Relaxed structures: Ca2Zn4AlGe3

In Ca2Zn4AlGe3, one Ge atom in 12 (5-fold site) was replaced by Si or Ga. All runs used one cell of 40 atoms, in which the atoms and the lattice relaxed.

Si substituting for Ge (5-fold site) in Ca2Zn4AlGe3 (P-4m2), 1 in 12, relaxed in r2SCAN:
40
Lattice="0 8.3387 0 -8.3377 0 0 4.1688 4.1694 10.8237" pbc="T T T"
Zn -6.251 2.085 0.002
Zn -2.087 2.085 0.002
Zn 0 4.172 0.003
Zn 0 8.336 0.003
Ge -6.25 4.172 1.474
Ge -2.087 4.172 1.474
Ge -6.25 8.336 1.474
Ge -2.087 8.336 1.474
Ca -4.169 2.085 2.633
Ca 0 2.085 2.634
Ca 0 6.254 2.631
Ca -4.169 6.254 2.653
Zn -6.254 4.168 3.904
Zn -2.084 4.168 3.904
Zn -6.254 8.34 3.904
Zn -2.084 8.34 3.904
Ge -4.169 4.17 5.414
Ge 0 4.16 5.419
Al -2.083 6.254 5.413
Al 2.083 6.254 5.413
Ge -4.169 8.338 5.414
Ge 0 8.348 5.419
Al -2.072 10.423 5.419
Al 2.072 10.423 5.419
Zn -4.169 6.254 6.922
Zn 0 6.254 6.922
Zn -4.169 10.423 6.92
Zn 0 10.423 6.965
Ca -2.084 4.169 8.184
Ca 2.084 4.169 8.184
Ca -2.084 8.339 8.184
Ca 2.084 8.339 8.184
Ge 0 6.254 9.35
Ge -4.169 10.423 9.35
Ge -4.169 6.254 9.35
Si 0 10.423 9.353
Zn 0 8.369 10.8
Zn -2.054 10.423 10.801
Zn 2.054 10.423 10.801
Zn 0 12.478 10.8

Si substituting for Ge (5-fold site) in Ca2Zn4AlGe3 (P-4m2), 1 in 12, relaxed in PBEsol:
40
Lattice="0 8.2803 0 -8.2793 0 0 4.1397 4.1401 10.7755" pbc="T T T"
Zn -6.208 2.07 0.003
Zn -2.072 2.07 0.003
Zn 0 4.142 0.003
Zn 0 8.278 0.003
Ge -6.206 4.143 1.468
Ge -2.073 4.143 1.468
Ge -6.206 8.277 1.468
Ge -2.073 8.277 1.468
Ca -4.14 2.07 2.617
Ca 0 2.07 2.617
Ca -4.14 6.21 2.637
Ca 0 6.21 2.615
Zn -6.21 4.138 3.881
Zn -2.069 4.138 3.881
Zn -6.21 8.282 3.881
Zn -2.069 8.282 3.881
Ge -4.14 4.14 5.39
Ge 0 4.132 5.395
Al -2.069 6.21 5.389
Al 2.069 6.21 5.389
Ge -4.14 8.28 5.39
Ge 0 8.289 5.395
Al -2.059 10.35 5.395
Al 2.059 10.35 5.395
Zn -4.14 6.21 6.897
Zn 0 6.21 6.896
Zn -4.14 10.35 6.895
Zn 0 10.35 6.938
Ca -2.067 4.137 8.153
Ca 2.067 4.137 8.153
Ca -2.067 8.283 8.153
Ca 2.067 8.283 8.153
Ge -4.14 6.21 9.308
Ge 0 6.21 9.308
Ge -4.14 10.35 9.308
Si 0 10.35 9.309
Zn 0 8.31 10.751
Zn -2.04 10.35 10.752
Zn 2.04 10.35 10.752
Zn 0 12.391 10.751

Si substituting for Ge (5-fold site) in Ca2Zn4AlGe3 (P-4m2), 1 in 12, relaxed in HSE06:
40
Lattice="0 8.3958 0 -8.3938 0 0 4.1969 4.1979 10.9443" pbc="T T T"
Zn -6.293 2.099 0.003
Zn -2.101 2.099 0.003
Zn 0 4.201 0.002
Zn 0 8.393 0.002
Ge -6.293 4.201 1.494
Ge -2.101 4.201 1.494
Ge -6.293 8.393 1.494
Ge -2.101 8.393 1.494
Ca -4.197 2.099 2.666
Ca 0 2.099 2.664
Ca -4.197 6.297 2.684
Ca 0 6.297 2.663
Zn -6.297 4.196 3.942
Zn -2.097 4.196 3.942
Zn -6.297 8.397 3.942
Zn -2.097 8.397 3.942
Ge -4.197 4.199 5.474
Ge 0 4.189 5.48
Al -2.097 6.297 5.473
Al 2.097 6.297 5.473
Ge -4.197 8.394 5.474
Ge 0 8.405 5.48
Al -2.084 10.495 5.479
Al 2.084 10.495 5.479
Zn -4.197 6.297 7.005
Zn 0 6.297 7.005
Zn -4.197 10.495 7
Zn 0 10.495 7.047
Ca -2.096 4.195 8.274
Ca 2.096 4.195 8.274
Ca -2.096 8.399 8.274
Ca 2.096 8.399 8.274
Ge -4.197 10.495 9.448
Ge -4.197 6.297 9.451
Ge 0 6.297 9.451
Si 0 10.495 9.455
Zn 0 8.421 10.923
Zn -2.073 10.495 10.923
Zn 2.073 10.495 10.923
Zn 0 12.568 10.923

Ga substituting for Ge (5-fold site) in Ca2Zn4AlGe3 (P-4m2), 1 in 12, relaxed in r2SCAN:
40
Lattice="0 8.3184 0 -8.3164 0 0 4.1582 4.1592 10.9003" pbc="T T T"
Zn -6.231 2.08 0.007
Zn -2.086 2.08 0.007
Zn 0 4.165 0.008
Zn 0 8.312 0.008
Ge -6.236 4.161 1.491
Ge -2.081 4.161 1.491
Ge -6.236 8.317 1.491
Ge -2.081 8.317 1.491
Ca -4.158 2.08 2.643
Ca -4.158 6.239 2.631
Ca 0 6.239 2.647
Ca 0 2.08 2.673
Zn -6.237 4.159 3.922
Zn -2.079 4.159 3.922
Zn -6.237 8.318 3.922
Zn -2.079 8.318 3.922
Ge 0 4.154 5.448
Ge 0 8.323 5.448
Al -2.076 2.08 5.451
Al 2.076 2.08 5.451
Ge -4.158 4.161 5.453
Al -6.236 6.239 5.45
Al -2.08 6.239 5.45
Ge -4.158 8.317 5.453
Zn -4.158 6.239 6.986
Zn 0 6.239 6.981
Zn -4.158 10.398 6.98
Zn 0 10.398 6.991
Ca -2.078 4.157 8.249
Ca 2.078 4.157 8.249
Ca -2.078 8.32 8.249
Ca 2.078 8.32 8.249
Ge -4.158 6.239 9.42
Ge 0 6.239 9.423
Ge -4.158 10.398 9.421
Ga 0 10.398 9.397
Zn 0 8.356 10.882
Zn -2.044 10.398 10.884
Zn 2.044 10.398 10.884
Zn 0 12.44 10.882

Ga substituting for Ge (5-fold site) in Ca2Zn4AlGe3 (P-4m2), 1 in 12, relaxed in PBEsol:
40
Lattice="0 8.2542 0 -8.2626 0 0 4.1313 4.1271 10.8572" pbc="T T T"
Zn -6.191 2.064 0.008
Zn -2.072 2.064 0.008
Zn 0 4.133 0.011
Zn 0 8.248 0.011
Ge -6.195 4.13 1.485
Ge -2.068 4.13 1.485
Ge -6.195 8.251 1.485
Ge -2.068 8.251 1.485
Ca -4.131 2.064 2.63
Ca -4.131 6.191 2.618
Ca 0 6.191 2.636
Ca 0 2.064 2.659
Zn -6.197 4.127 3.902
Zn -2.066 4.127 3.902
Zn -6.197 8.254 3.902
Zn -2.066 8.254 3.902
Al -2.065 2.064 5.43
Al 2.065 2.064 5.43
Ge -4.131 4.129 5.43
Ge 0 4.124 5.426
Al -6.195 6.191 5.43
Al -2.068 6.191 5.43
Ge -4.131 8.253 5.43
Ge 0 8.258 5.426
Zn -4.131 6.191 6.964
Zn 0 6.191 6.959
Zn -4.131 10.318 6.958
Zn 0 10.318 6.966
Ca -2.063 4.124 8.218
Ca 2.063 4.124 8.218
Ca -2.063 8.257 8.218
Ca 2.063 8.257 8.218
Ge -4.131 6.191 9.383
Ge 0 6.191 9.384
Ge -4.131 10.318 9.383
Ga 0 10.318 9.357
Zn 0 8.288 10.84
Zn -2.033 10.318 10.838
Zn 2.033 10.318 10.838
Zn 0 12.348 10.84

Ga substituting for Ge (5-fold site) in Ca2Zn4AlGe3 (P-4m2), 1 in 12, relaxed in HSE06:
40
Lattice="0 8.3693 0 -8.3767 0 0 4.1883 4.1847 11.0327" pbc="T T T"
Zn -6.275 2.092 0.005
Zn -2.102 2.092 0.005
Zn 0 4.192 0.004
Zn 0 8.362 0.004
Ge -6.282 4.186 1.512
Ge -2.095 4.186 1.512
Ge -6.282 8.368 1.512
Ge -2.095 8.368 1.512
Ca -4.188 2.092 2.673
Ca 0 2.092 2.705
Ca -4.188 6.277 2.658
Ca 0 6.277 2.678
Zn -6.283 4.185 3.962
Zn -2.094 4.185 3.962
Zn -6.283 8.369 3.962
Zn -2.094 8.369 3.962
Al -2.093 2.092 5.518
Al 2.093 2.092 5.518
Ge -4.188 4.187 5.516
Ge 0 4.179 5.513
Al -6.279 6.277 5.517
Al -2.098 6.277 5.517
Ge -4.188 8.367 5.516
Ge 0 8.375 5.513
Zn -4.188 6.277 7.079
Zn 0 6.277 7.071
Zn -4.188 10.462 7.071
Zn 0 10.462 7.082
Ca -2.096 4.184 8.353
Ca 2.096 4.184 8.353
Ca -2.096 8.37 8.353
Ca 2.096 8.37 8.353
Ge -4.188 6.277 9.531
Ge 0 6.277 9.531
Ge -4.188 10.462 9.531
Ga 0 10.462 9.509
Zn 0 8.402 11.022
Zn -2.063 10.462 11.02
Zn 2.063 10.462 11.02
Zn 0 12.522 11.022
